Computed properties of YSc4 (I4/m)

The starting structure is a calculated one from the Alexandria database (agm003193818).

r2SCAN: meta-GGA DFT (our DFT code), gave the structure
HSE06: hybrid DFT (our DFT code), at the r2SCAN geometry
PBEsol: plane-wave DFT (our DFT code), relaxed for itself
PET-OMAD-S: machine-learned potential, relaxed for itself

Computing times, on virtual CPUs of a shared AMD EPYC server
Method | k-points | One run
r2SCAN (our DFT code) | 9×9×9 | 66 s on 1 CPU
r2SCAN (VASP) | 9×9×9 | not given
PBEsol (our DFT code) | 9×9×9 | 61 s on 1 CPU
TM (VASP) | 9×9×9 | not given
r2SCAN (our DFT code, second run) | 9×9×9 | 40 s on 1 CPU
HSE06 (our DFT code) | 9×9×9 | 65 s on 8 CPUs
PET-OMAD-S | n/a | under 1 s on 1 CPU
One run is the wall time to compute the 5-atom cell from scratch, at fixed geometry with those k-points, plus any analysis of its bands, orbitals and charges, which differs between methods.

HSE06 tends to make a metal's bands too wide and its moments too large, so a GGA is often nearer to measurement. The density of states is a broadened average over interpolated bands, and can be 20% or more from the value at the Fermi level itself.

Tetragonal, I4/m (No. 87), with a = 7.456 Å, c = 4.780 Å
Sc 8h (0.404, 0.198, 0)
Y 2a (0, 0, 0)

Property | r2SCAN | HSE06 | PBEsol | PET-OMAD-S
Formation energy (eV/atom) | 0.078 | n/a | 0.060 | 0.054
Volume per atom (Å³) | 26.57 | n/a | 24.95 | 24.89
Bulk modulus (GPa) | n/a | n/a | 51 | 46
Density of states at E_F (states/eV per atom) | 1.86 | 1.45 | 1.77 | n/a
Shear modulus (GPa) | n/a | n/a | 24 | 24
Debye temperature from elasticity (K) | n/a | n/a | 297 | 293
Highest phonon at Γ (cm⁻¹) | n/a | n/a | 188 | 180

It has no band gap in r2SCAN, and the states at the Fermi level are mainly Sc d. It has none in HSE06 either.

At 0 K, PBEsol finds no imaginary vibration at the zone centre. In r2SCAN it is unstable against its elements.